Relaxed structures: RbTaP2O8

In RbTaP2O8, one O atom in 24 (site 2 of 3) was replaced by N, F or S. All runs used one cell of 36 atoms, in which the atoms and the lattice relaxed.

N substituting for O (site 2 of 3) in RbTaP2O8 (C2/m), 1 in 24, spin-polarized, relaxed in r2SCAN:
36
Lattice="-0.4542 0 8.469 8.6364 0 0.0184 -4.3182 7.8724 -0.0092" pbc="T T T"
Rb 8.535 0 0.023
Rb 4.373 2.619 0.034
Rb 0.055 5.253 0.025
O 5.782 0 1.128
O 1.558 2.71 1.117
O -2.76 5.163 1.108
P 1.113 2.642 2.521
P 5.431 5.231 2.531
P 5.403 0 2.555
O 0.257 1.38 2.836
O 4.575 6.492 2.845
O 0.224 3.86 2.926
O 4.542 4.013 2.935
O 0.229 6.633 2.945
O 4.547 1.239 2.954
O 6.611 0 3.535
O 2.268 2.63 3.567
O -2.05 5.242 3.558
Ta -0.196 0 4.18
Ta -0.237 5.234 4.248
Ta 4.081 2.638 4.257
O 1.617 0 4.839
O 5.894 2.616 4.949
O 1.576 5.257 4.94
O -0.665 1.386 5.501
O 3.653 6.486 5.51
O 3.584 1.266 5.607
O -0.707 3.865 5.585
O 3.611 4.007 5.595
O -0.734 6.606 5.598
P 2.747 0 5.934
P -1.544 2.597 5.93
P 2.774 5.275 5.94
O 6.692 2.544 7.369
O 2.374 5.328 7.359
N 2.293 0 7.453

N substituting for O (site 2 of 3) in RbTaP2O8 (C2/m), 1 in 24, spin-polarized, relaxed in PBEsol:
36
Lattice="-0.3806 0 8.5229 8.7079 0 0.0974 -4.3539 7.8754 -0.0487" pbc="T T T"
Rb 0.086 5.298 0.037
Rb 4.44 2.577 0.086
O 1.648 2.807 1.144
O -2.706 5.068 1.095
O 5.782 0 1.167
P 1.198 2.666 2.549
P 5.487 0 2.622
P 5.552 5.21 2.598
O 0.364 1.37 2.81
O 4.718 6.506 2.859
O 0.279 3.851 3.006
O 0.297 6.631 3.019
O 4.651 1.244 3.068
O 4.633 4.024 3.054
O 6.76 0 3.526
O 2.357 2.634 3.603
O -1.997 5.242 3.554
Ta -0.139 0 4.15
Ta -0.21 5.231 4.304
Ta 4.144 2.644 4.352
O 1.643 0 4.885
O 1.583 5.255 5.042
O 5.937 2.62 5.09
O -0.649 1.394 5.44
O 3.705 6.482 5.488
O -0.723 3.875 5.64
O -0.746 6.604 5.637
O 3.608 1.271 5.686
O 3.631 4.001 5.689
P 2.761 0 6.005
P -1.534 2.575 5.953
P 2.82 5.301 6.002
O 2.46 5.429 7.436
N 2.294 0 7.525
O 6.814 2.447 7.485
Rb 8.178 0 8.616

F substituting for O (site 2 of 3) in RbTaP2O8 (C2/m), 1 in 24, spin-polarized, relaxed in r2SCAN:
36
Lattice="-0.5018 0 8.2773 8.7075 0 -0.0302 -4.3538 7.9484 0.0151" pbc="T T T"
Rb 8.428 0 0.001
Rb 4.468 2.837 0.012
Rb 0.115 5.112 0.027
O 5.711 0 0.96
O 1.57 2.611 1.042
O -2.783 5.337 1.057
P 5.357 0 2.397
P 5.474 5.32 2.436
P 1.121 2.629 2.451
O 4.55 1.249 2.815
O 0.25 1.389 2.808
O 0.254 3.882 2.78
O 4.607 4.066 2.765
O 4.604 6.559 2.793
O 0.196 6.699 2.83
O 6.627 0 3.331
O 2.28 2.651 3.491
O -2.074 5.298 3.506
Ta 8.388 0 4.065
Ta 4.122 2.703 4.114
Ta -0.232 5.245 4.13
O 1.566 0 4.821
O 5.926 2.64 4.822
O 1.573 5.308 4.837
O 3.61 6.578 5.442
O 3.62 1.27 5.536
O -0.743 1.37 5.457
O -0.715 3.865 5.488
O 3.639 4.084 5.473
O -0.734 6.679 5.551
P 2.813 0 5.665
P -1.577 2.628 5.845
P 2.776 5.32 5.829
F 2.325 0 7.146
O 6.725 2.608 7.238
O 2.372 5.341 7.253

F substituting for O (site 2 of 3) in RbTaP2O8 (C2/m), 1 in 24, spin-polarized, relaxed in PBEsol:
36
Lattice="-0.4493 0 8.3004 8.794 0 0.0302 -4.397 7.9543 -0.0151" pbc="T T T"
Rb 4.532 2.883 0.049
Rb 0.135 5.071 0.034
Rb 8.431 0 0.054
O 5.749 0 0.983
O 1.619 2.666 1.034
O -2.778 5.288 1.019
P 5.457 0 2.442
P 1.189 2.642 2.457
P 5.586 5.312 2.473
O 0.329 1.388 2.805
O 0.316 3.892 2.826
O 4.713 4.062 2.841
O 4.726 6.567 2.82
O 4.66 1.255 2.894
O 0.263 6.7 2.879
O 6.769 0 3.322
O 2.374 2.655 3.48
O -2.023 5.299 3.465
Ta 8.512 0 4.112
Ta 4.19 2.705 4.168
Ta -0.207 5.249 4.153
O 1.574 0 4.871
O 5.966 2.652 4.939
O 1.569 5.302 4.923
O -0.756 1.372 5.428
O 3.641 6.582 5.443
O -0.733 3.879 5.494
O 3.664 4.075 5.509
O 3.649 1.277 5.567
O -0.748 6.677 5.552
P 2.839 0 5.702
P -1.582 2.624 5.859
P 2.815 5.33 5.874
F 2.371 0 7.197
O 6.85 2.588 7.334
O 2.453 5.366 7.319

S substituting for O (site 2 of 3) in RbTaP2O8 (C2/m), 1 in 24, relaxed in r2SCAN:
36
Lattice="-0.5337 0 8.6321 8.7032 0 -0.0578 -4.3516 7.8639 0.0289" pbc="T T T"
Rb 8.298 0 -0.05
Rb 4.454 2.82 -0.011
Rb 0.102 5.044 0.018
O 5.78 0 1.134
O 1.513 2.699 1.183
O -2.838 5.165 1.212
P 5.409 0 2.562
P 1.089 2.631 2.595
P 5.441 5.233 2.566
O 0.24 1.371 2.93
O 4.591 6.493 2.902
O 4.567 1.246 2.963
O 0.199 3.846 3.005
O 4.551 4.018 2.976
O 0.216 6.618 2.992
O 6.637 0 3.526
O 2.269 2.622 3.614
O -2.083 5.242 3.642
Ta -0.249 0 4.27
Ta 4.088 2.627 4.286
Ta -0.263 5.237 4.315
O 1.572 0 4.955
O 5.908 2.632 4.967
O 1.556 5.232 4.996
O 3.624 1.235 5.597
O -0.729 1.386 5.583
O 3.608 3.994 5.634
O 3.622 6.477 5.554
O -0.728 6.629 5.626
O -0.743 3.869 5.663
P 2.754 0 5.977
P -1.59 2.612 6.011
P 2.761 5.252 5.982
O 6.718 2.566 7.378
O 2.367 5.298 7.407
S 2.218 0 7.833

S substituting for O (site 2 of 3) in RbTaP2O8 (C2/m), 1 in 24, relaxed in PBEsol:
36
Lattice="-0.4835 0 8.6549 8.775 0 -0.0029 -4.3875 7.8675 0.0015" pbc="T T T"
Rb 4.478 2.824 0.008
Rb 0.09 5.044 0.009
O 5.817 0 1.147
O 1.56 2.747 1.18
O -2.827 5.12 1.181
P 5.496 0 2.596
P 1.152 2.644 2.602
P 5.54 5.223 2.601
O 0.315 1.365 2.927
O 4.702 6.503 2.926
O 4.665 1.25 3.029
O 0.252 3.847 3.048
O 4.64 4.021 3.047
O 0.277 6.618 3.031
O 6.766 0 3.516
O 2.35 2.626 3.61
O -2.037 5.242 3.612
Ta -0.214 0 4.256
Ta 4.147 2.628 4.338
Ta -0.241 5.24 4.339
O 1.577 0 5.011
O 5.944 2.634 5.07
O 1.557 5.233 5.071
O 3.657 6.48 5.549
O 3.643 1.239 5.635
O -0.731 1.388 5.551
O -0.744 6.628 5.636
O -0.758 3.879 5.679
O 3.63 3.989 5.678
P 2.773 0 6.027
P -1.591 2.604 6.026
P 2.797 5.263 6.025
O 6.826 2.53 7.465
O 2.439 5.338 7.467
S 2.263 0 7.897
Rb 7.855 0 8.639
